Computed properties of TaIrCu2Ni2 (Imm2)

This crystal was modelled from TaRhCu4 (F-43m) by replacing Rh by Ir, then replacing 50% of the Cu by Ni in an ordered pattern.

How was it computed?
We optimised the atoms and lattice with plane-wave r2SCAN in our DFT code, keeping the symmetry. For comparison we relaxed it with the hybrid HSE06 (our DFT code) and the machine-learned potential SevenNet-l3i5.

Computing times, on virtual CPUs of a shared AMD EPYC server
Method | k-points | One run
r2SCAN (our DFT code) | 10×10×10 | 2.4 min on 1 CPU
r2SCAN (VASP) | 10×10×10 | not given
LAK (VASP) | 10×10×10 | not given
MS-PBEl (VASP) | 10×10×10 | not given
HSE06 (our DFT code) | 8×8×8 | 65 s on 6 CPUs
SevenNet-l3i5 | n/a | under 1 s on 1 CPU
One run is the wall time to compute the 6-atom cell from scratch, at fixed geometry with those k-points, plus any analysis of its bands, orbitals and charges, which differs between methods.

The properties listed below are for a state with no moment on Ni. HSE06 tends to make a metal's bands too wide and its moments too large, so a GGA is often nearer to measurement. The density of states is a broadened average over interpolated bands, and can be 20% or more from the value at the Fermi level itself.

Where are the atoms?
{"space_group": "Imm2 (No. 44)", "abc_angstrom": [4.685, 4.72, 6.637], "angles": [90, 90, 90], "sites": [["Ni", "4d", 0, 0.2496, 0.6271], ["Cu", "4c", 0.2486, 0, 0.3766], ["Ir", "2b", 0, 0.5, 0.248], ["Ta", "2a", 0, 0, 0.9948]]}

What is known of its stability?
At 0 K, PBEsol in our DFT code finds no imaginary vibration at the zone centre. Its r2SCAN energy of mixing from TaIrCu4 and TaIrNi4 in the F-43m structure is +21 meV/atom.

What does the calculation predict?
Formation energy (eV/atom): r2SCAN gives −0.215, HSE06 gives −0.141, SevenNet-l3i5 gives −0.201
Volume per atom (Å³): r2SCAN gives 12.23, HSE06 gives 12.26, SevenNet-l3i5 gives 12.53
Bulk modulus (GPa): HSE06 gives 242, SevenNet-l3i5 gives 187
Density of states within 0.4 eV of E_F (states/eV per atom): r2SCAN gives 0.70, HSE06 gives 0.46
Shear modulus (GPa): HSE06 gives 97, SevenNet-l3i5 gives 45
Debye temperature from elasticity (K): HSE06 gives 382, SevenNet-l3i5 gives 263

It has no band gap in r2SCAN. It has none in HSE06 either.